Relaxed structures: Cd3Zn4Te7

In Cd3Zn4Te7, one Te atom in 14 (site 3 of 7) was replaced by As, Sb or Bi. All runs used one cell of 28 atoms, in which the atoms and the lattice relaxed.

As substituting for Te (site 3 of 7) in Cd3Zn4Te7 (P1), 1 in 14, relaxed in r2SCAN:
28
Lattice="-7.3559 2.1875 0.0303 0.0002 8.7509 0.0003 1.392 4.3751 -13.3566" pbc="T T T"
Te -1.173 8.747 -12.892
Te -1.167 13.128 -12.875
Cd -3.969 8.75 -12.429
Cd -3.963 13.126 -12.419
Te -4.717 6.566 -10.818
Te -4.72 10.935 -10.823
Zn 0.016 4.38 -10.495
Zn 0.004 8.747 -10.516
Te -0.688 6.57 -9.156
Te -0.681 10.932 -9.169
Zn -3.284 6.578 -8.598
Zn -3.266 10.925 -8.604
Te -3.879 4.37 -7.243
Te -3.865 8.757 -7.211
Cd -6.643 8.939 -6.639
Cd -6.653 12.938 -6.646
Te 0.111 4.375 -5.188
As 0.1 8.752 -5.114
Cd -2.658 4.364 -4.687
Cd -2.455 8.762 -4.725
Te -3.433 6.593 -3.147
Te -3.453 10.906 -3.147
Zn -6.123 10.931 -2.971
Zn -6.065 6.568 -2.805
Te -6.768 4.355 -1.518
Te -6.77 8.77 -1.505
Zn -1.996 2.186 -0.941
Zn -1.993 6.563 -0.931

As substituting for Te (site 3 of 7) in Cd3Zn4Te7 (P1), 1 in 14, relaxed in PBEsol:
28
Lattice="-7.2914 2.1685 0.0287 -0.0002 8.6735 0.0007 1.377 4.3358 -13.2361" pbc="T T T"
Te -1.169 8.67 -12.776
Te -1.162 13.011 -12.76
Cd -3.937 8.672 -12.317
Cd -3.93 13.01 -12.309
Te -4.676 6.507 -10.723
Te -4.679 10.839 -10.727
Zn 0.014 4.34 -10.401
Zn 0.003 8.67 -10.421
Te -0.682 6.511 -9.072
Te -0.675 10.836 -9.081
Zn -3.255 6.519 -8.52
Zn -3.24 10.829 -8.525
Te -3.851 4.332 -7.174
Te -3.839 8.679 -7.144
Cd -6.588 8.854 -6.581
Cd -6.596 12.828 -6.584
Te 0.108 4.336 -5.144
As 0.094 8.672 -5.07
Cd -2.443 8.685 -4.688
Cd -2.634 4.326 -4.647
Te -3.401 6.536 -3.126
Te -3.422 10.808 -3.122
Zn -6.065 10.836 -2.94
Zn -6.01 6.51 -2.781
Te -6.706 4.316 -1.503
Te -6.708 8.695 -1.491
Zn -1.978 2.168 -0.933
Zn -1.977 6.505 -0.924

As substituting for Te (site 3 of 7) in Cd3Zn4Te7 (P1), 1 in 14, relaxed in HSE06:
28
Lattice="-7.3959 2.1886 0.0255 0.0047 8.7704 -0.0056 1.3958 4.3946 -13.3985" pbc="T T T"
Te -1.191 8.775 -12.934
Te -1.183 13.166 -12.919
Cd -3.989 8.775 -12.472
Cd -3.982 13.162 -12.464
Te -4.743 6.588 -10.865
Te -4.74 10.967 -10.872
Zn 0.012 8.774 -10.558
Zn 0.019 4.396 -10.532
Te -0.695 6.595 -9.183
Te -0.681 10.964 -9.196
Zn -3.309 6.598 -8.632
Zn -3.283 10.955 -8.641
Te -3.91 4.386 -7.261
Te -3.897 8.785 -7.234
Cd -6.676 8.953 -6.685
Cd -6.68 12.969 -6.69
Te 0.101 4.391 -5.199
As 0.087 8.777 -5.127
Cd -2.481 8.78 -4.75
Cd -2.678 4.375 -4.709
Te -3.443 6.607 -3.171
Te -3.457 10.933 -3.174
Zn -6.139 10.949 -2.984
Zn -6.086 6.577 -2.814
Te -6.799 4.36 -1.517
Te -6.799 8.785 -1.507
Zn -2.004 2.188 -0.947
Zn -2 6.575 -0.94

Sb substituting for Te (site 3 of 7) in Cd3Zn4Te7 (P1), 1 in 14, relaxed in r2SCAN:
28
Lattice="-7.3909 2.1945 0.0333 -0.0004 8.7768 -0.0001 1.4035 4.3885 -13.458" pbc="T T T"
Te -1.176 8.779 -12.982
Te -1.176 13.163 -12.995
Cd -3.97 8.789 -12.481
Cd -3.97 13.153 -12.492
Te -4.732 6.58 -10.907
Te -4.734 10.974 -10.881
Zn 0.025 4.385 -10.628
Zn 0.02 8.781 -10.612
Te -0.691 6.577 -9.295
Te -0.689 10.978 -9.283
Zn -3.277 6.593 -8.693
Zn -3.273 10.964 -8.666
Te -3.853 4.398 -7.306
Te -3.874 8.77 -7.301
Cd -6.66 8.866 -6.805
Cd -6.641 13.081 -6.802
Te 0.11 4.388 -5.209
Sb 0.092 8.78 -5.147
Cd -2.679 4.378 -4.72
Cd -2.627 8.783 -4.73
Te -3.461 2.188 -3.132
Te -3.47 6.584 -3.15
Zn -6.096 6.579 -2.8
Zn -6.105 10.975 -2.83
Te -6.8 4.391 -1.463
Te -6.803 8.773 -1.473
Zn -2.001 2.199 -0.925
Zn -2.007 6.577 -0.936

Sb substituting for Te (site 3 of 7) in Cd3Zn4Te7 (P1), 1 in 14, relaxed in PBEsol:
28
Lattice="-7.3259 2.1749 0.0318 -0.0007 8.6972 0 1.3888 4.3485 -13.3319" pbc="T T T"
Te -1.171 8.7 -12.861
Te -1.172 13.043 -12.875
Cd -3.936 8.711 -12.364
Cd -3.937 13.032 -12.376
Te -4.689 6.52 -10.808
Te -4.691 10.875 -10.779
Zn 0.024 4.345 -10.53
Zn 0.019 8.702 -10.511
Te -0.684 6.517 -9.205
Te -0.684 10.88 -9.192
Zn -3.249 6.533 -8.61
Zn -3.246 10.865 -8.579
Te -3.826 4.359 -7.234
Te -3.848 8.689 -7.229
Cd -6.607 8.783 -6.742
Cd -6.586 12.964 -6.738
Te 0.106 4.348 -5.165
Sb 0.087 8.7 -5.099
Cd -2.653 4.338 -4.679
Cd -2.611 8.703 -4.69
Te -3.429 2.168 -3.109
Te -3.438 6.525 -3.128
Zn -6.042 6.519 -2.779
Zn -6.048 10.877 -2.799
Te -6.74 8.694 -1.459
Te -6.737 4.352 -1.447
Zn -1.983 2.179 -0.918
Zn -1.99 6.517 -0.93

Sb substituting for Te (site 3 of 7) in Cd3Zn4Te7 (P1), 1 in 14, relaxed in HSE06:
28
Lattice="-7.4053 2.203 0.0299 0.005 8.8287 -0.0018 1.4035 4.4179 -13.4983" pbc="T T T"
Te -1.186 8.832 -13.023
Te -1.182 13.243 -13.038
Cd -3.981 8.841 -12.517
Cd -3.977 13.233 -12.525
Te -4.735 6.621 -10.952
Te -4.733 11.039 -10.928
Zn 0.023 4.414 -10.66
Zn 0.023 8.835 -10.645
Te -0.686 6.619 -9.315
Te -0.68 11.046 -9.308
Zn -3.289 6.634 -8.717
Zn -3.277 11.032 -8.695
Te -3.869 4.425 -7.327
Te -3.884 8.827 -7.319
Cd -6.678 8.906 -6.827
Cd -6.651 13.163 -6.827
Te 0.104 4.416 -5.227
Sb 0.091 8.836 -5.167
Cd -2.69 4.403 -4.743
Cd -2.648 8.824 -4.748
Te -3.457 2.197 -3.167
Te -3.461 6.616 -3.175
Zn -6.1 6.614 -2.811
Zn -6.115 11.034 -2.834
Te -6.803 4.414 -1.467
Te -6.801 8.818 -1.473
Zn -2.009 2.211 -0.931
Zn -2.007 6.613 -0.937

Bi substituting for Te (site 3 of 7) in Cd3Zn4Te7 (P1), 1 in 14, relaxed in r2SCAN:
28
Lattice="-7.3929 2.1945 0.0462 0.0005 8.7799 -0.0004 1.4278 4.3907 -13.5343" pbc="T T T"
Te -1.158 8.783 -13.05
Te -1.155 13.166 -13.078
Cd -3.948 8.799 -12.523
Cd -3.944 13.15 -12.54
Te -4.709 6.58 -10.962
Te -4.714 10.98 -10.921
Zn 0.046 4.386 -10.713
Zn 0.039 8.787 -10.679
Te -0.669 6.574 -9.373
Te -0.676 10.989 -9.359
Zn -3.25 6.593 -8.747
Zn -3.252 10.974 -8.708
Te -3.826 4.406 -7.346
Te -3.843 8.769 -7.346
Cd -6.641 8.834 -6.876
Cd -6.618 13.127 -6.878
Te 0.123 4.391 -5.237
Bi 0.108 8.788 -5.162
Cd -2.672 4.38 -4.751
Cd -2.696 8.775 -4.734
Te -3.467 6.566 -3.152
Te -3.459 2.198 -3.142
Zn -6.092 6.577 -2.803
Zn -6.091 10.983 -2.742
Te -6.804 4.408 -1.433
Te -6.8 8.759 -1.45
Zn -2.007 2.203 -0.922
Zn -2.006 6.575 -0.932

Bi substituting for Te (site 3 of 7) in Cd3Zn4Te7 (P1), 1 in 14, relaxed in PBEsol:
28
Lattice="-7.3302 2.1761 0.0437 -0.001 8.7009 -0.0001 1.4109 4.3505 -13.4054" pbc="T T T"
Te -1.155 13.047 -12.956
Te -1.157 8.705 -12.926
Cd -3.918 8.722 -12.404
Cd -3.916 13.03 -12.423
Te -4.671 6.52 -10.862
Te -4.676 10.882 -10.817
Zn 0.043 4.346 -10.613
Zn 0.036 8.709 -10.576
Te -0.665 6.514 -9.283
Te -0.674 10.891 -9.265
Zn -3.225 6.532 -8.664
Zn -3.23 10.874 -8.619
Te -3.802 4.367 -7.273
Te -3.822 8.688 -7.274
Cd -6.59 8.752 -6.814
Cd -6.568 13.012 -6.814
Te 0.116 4.351 -5.191
Bi 0.1 8.708 -5.11
Cd -2.649 4.342 -4.709
Cd -2.681 8.699 -4.695
Te -3.428 2.18 -3.117
Te -3.438 6.509 -3.13
Zn -6.041 6.517 -2.782
Zn -6.034 10.886 -2.711
Te -6.744 4.371 -1.417
Te -6.741 8.681 -1.437
Zn -1.99 2.184 -0.915
Zn -1.991 6.516 -0.927

Bi substituting for Te (site 3 of 7) in Cd3Zn4Te7 (P1), 1 in 14, relaxed in HSE06:
28
Lattice="-7.414 2.2046 0.0404 0.0041 8.8325 -0.0022 1.4238 4.4204 -13.5615" pbc="T T T"
Te -1.175 8.837 -13.08
Te -1.17 13.248 -13.108
Cd -3.967 8.851 -12.551
Cd -3.961 13.233 -12.564
Te -4.721 6.623 -10.997
Te -4.723 11.047 -10.961
Zn 0.04 4.416 -10.732
Zn 0.039 8.842 -10.702
Te -0.67 6.618 -9.384
Te -0.671 11.057 -9.373
Zn -3.267 6.635 -8.763
Zn -3.263 11.043 -8.73
Te -3.849 4.433 -7.362
Te -3.865 8.827 -7.359
Cd -6.667 8.878 -6.893
Cd -6.638 13.212 -6.894
Te 0.113 4.42 -5.251
Bi 0.099 8.845 -5.175
Cd -2.687 4.405 -4.77
Cd -2.719 8.818 -4.75
Te -3.46 2.207 -3.173
Te -3.467 6.6 -3.175
Zn -6.105 6.614 -2.813
Zn -6.105 11.044 -2.75
Te -6.809 8.808 -1.452
Te -6.815 4.432 -1.439
Zn -2.016 2.215 -0.929
Zn -2.01 6.613 -0.935
